Relaxed structures: KB3H8

The amount of Zn in KB3H8 was varied, by putting it in place of one B atom (4-fold site) in cells of 48 and 24 atoms. In each cell the atoms and the lattice relaxed.

KB3H8 (P21/m), relaxed in PBEsol (VASP):
{"group": "P2_1/m", "cell": {"a": 5.149, "b": 7.966, "c": 5.548, "beta": 93.72}, "sites": [["B", "2e", 0.3825, 0.25, 0.0518], ["B", "4f", 0.2128, 0.1383, 0.2676], ["H", "2e", 0.2975, 0.25, 0.8419], ["H", "2e", 0.3808, 0.75, 0.9213], ["H", "4f", 0.0053, 0.5827, 0.7767], ["H", "4f", 0.3257, 0.085, 0.4517], ["H", "4f", 0.3364, 0.0728, 0.0999], ["K", "2e", 0.2254, 0.75, 0.399]]}

Zn substituting for B (4-fold site) in KB3H8 (P21/m), 8.33% Zn, spin-polarized, relaxed in PBEsol (VASP):
48
Lattice="-4.5559 0 -5.9414 5.4173 0 -5.9369 0 -7.9444 0" pbc="T T T"
H 0.736 -7.293 -10.642
H 0.736 -4.624 -10.642
B 1.853 -6.847 -10.445
B 1.853 -5.07 -10.445
K 1.917 -1.986 -9.765
H 2.417 -7.28 -9.456
H 2.417 -4.636 -9.456
K -0.466 -5.958 -8.474
H -0.872 -3.302 -8.52
H -0.872 -0.67 -8.52
B -0.248 -2.875 -7.562
B -0.248 -1.097 -7.562
H 0.88 -3.323 -7.441
H 0.88 -0.65 -7.441
H 3.399 -3.586 -6.982
H 3.399 -0.386 -6.982
H -3.097 -5.958 -6.895
H 1.722 -5.958 -6.651
H -0.816 -3.395 -6.545
H -0.816 -0.578 -6.545
H -2.306 -1.986 -6.353
B -1.088 -1.986 -6.285
Zn 3.065 -1.986 -6.148
B -2.666 -5.958 -5.756
H -1.453 -5.958 -5.675
H -2.901 -7.365 -5.465
B 2.166 -5.958 -5.515
H 3.382 -5.958 -5.46
H -2.901 -4.552 -5.465
H 1.646 -1.986 -5.463
H 1.911 -7.362 -5.242
H 1.911 -4.554 -5.242
H -0.661 -1.986 -5.145
H 3.508 -1.986 -4.595
H 0.195 -7.295 -4.374
H 0.195 -4.622 -4.374
B 1.318 -6.848 -4.239
B 1.318 -5.069 -4.239
H 1.939 -7.293 -3.287
H 1.939 -4.623 -3.287
K 1.354 -1.986 -2.957
H -1.286 -3.252 -2.807
H -1.286 -0.72 -2.807
K -1 -5.958 -2.252
B -1.115 -2.91 -1.645
B -1.115 -1.062 -1.645
H -0.083 -3.394 -1.193
H -0.083 -0.579 -1.193

Zn substituting for B (4-fold site) in KB3H8 (P21/m), 8.33% Zn, spin-polarized, relaxed in r2SCAN (VASP):
48
Lattice="-4.604 0 -6.0641 5.4268 0 -6.0229 0 -7.9941 0" pbc="T T T"
H 0.7 -7.328 -10.799
H 0.7 -4.663 -10.799
B 1.813 -6.892 -10.623
B 1.813 -5.1 -10.623
K 1.916 -1.999 -9.925
H 2.376 -7.304 -9.638
H 2.376 -4.687 -9.638
K -0.501 -5.996 -8.586
H -0.883 -3.308 -8.634
H -0.883 -0.689 -8.634
B -0.276 -2.895 -7.675
B -0.276 -1.102 -7.675
H 0.845 -3.328 -7.558
H 0.845 -0.669 -7.558
H 3.418 -3.589 -7.123
H 3.418 -0.408 -7.123
H -3.19 -5.996 -6.979
H 1.656 -5.996 -6.719
H -0.856 -3.411 -6.679
H -0.856 -0.586 -6.679
H -2.335 -1.999 -6.487
B -1.129 -1.999 -6.4
Zn 3.106 -1.999 -6.269
B -2.732 -5.996 -5.864
H -1.531 -5.996 -5.804
B 2.135 -5.996 -5.61
H 3.339 -5.996 -5.584
H -2.959 -7.406 -5.548
H -2.959 -4.585 -5.548
H 1.732 -1.999 -5.516
H 1.893 -7.398 -5.311
H 1.893 -4.593 -5.311
H -0.712 -1.999 -5.271
H 3.56 -1.999 -4.719
H 0.194 -7.329 -4.426
H 0.194 -4.662 -4.426
B 1.311 -6.891 -4.313
B 1.311 -5.1 -4.313
H 1.939 -7.322 -3.372
H 1.939 -4.669 -3.372
K 1.382 -1.999 -3.014
H -1.286 -3.262 -2.857
H -1.286 -0.735 -2.857
K -1.024 -5.996 -2.295
B -1.109 -2.931 -1.705
B -1.109 -1.066 -1.705
H -0.082 -3.407 -1.263
H -0.082 -0.59 -1.263

Zn substituting for B (4-fold site) in KB3H8 (P21/m), 16.7% Zn, spin-polarized, relaxed in PBEsol (VASP):
24
Lattice="-4.8094 -0.1078 -0.0477 0.3882 -0.1525 -6.544 -0.1509 -7.8011 -0.1877" pbc="T T T"
B -2.884 -5.975 -6.38
H -1.672 -5.954 -6.442
H -2.767 -3.029 -6.267
H -3.089 -4.514 -6.152
H -3.052 -7.333 -6.005
H -1.183 -1.783 -5.183
B -3.586 -5.001 -5.054
H 0.019 -7.11 -5.045
B -3.654 -6.792 -5.011
H 0.093 -4.44 -5.014
H -2.842 -4.566 -4.195
H -3.007 -7.186 -4.057
K -3.518 -1.97 -3.806
H -1.193 -0.892 -3.032
K -1.036 -5.965 -2.721
H -1.753 -3.471 -2.646
H -4.608 -3.543 -2.161
B -0.924 -3.018 -1.866
B -0.934 -1.199 -1.87
H -4.682 -0.781 -1.571
H -1.831 -0.564 -1.229
H -3.847 -5.852 -0.907
H -1.125 -3.71 -0.81
Zn -1.703 -2.124 -0.116
